Relaxed structures: RhCoHgAl

In RhCoHgAl, a fraction x of the Al atoms was replaced by Ga. Every composition used one cell of 16 atoms with 4 of these sites, and the atoms and the lattice relaxed.

Rh2Co2Hg2AlGa (P-4m2), spin-polarized, relaxed in PBEsol (GPAW):
{"group": "P-4m2", "cell": {"a": 4.325, "c": 6.116}, "sites": [["Al", "1d", 0, 0, 0.5], ["Co", "2g", 0, 0.5, 0.249], ["Ga", "1b", 0.5, 0.5, 0], ["Hg", "1a", 0, 0, 0], ["Hg", "1c", 0.5, 0.5, 0.5], ["Rh", "2g", 0, 0.5, 0.7497]]}

RhCoHgGa (F-43m), spin-polarized, relaxed in PBEsol (GPAW):
{"group": "F-43m", "cell": {"a": 6.12}, "sites": [["Co", "4a", 0, 0, 0], ["Ga", "4d", 0.25, 0.25, 0.75], ["Hg", "4c", 0.25, 0.25, 0.25], ["Rh", "4b", 0, 0, 0.5]]}
